Relaxed structures: Mo

In pure Mo, every Mo atom was replaced by Ti, W or Au. Each began in the structure of Mo, and the atoms and the lattice relaxed within its symmetry.

Au (Im-3m), relaxed in PW91 (VASP):
{"group": "Im-3m", "cell": {"a": 3.308}, "sites": [["Au", "2a", 0, 0, 0]]}
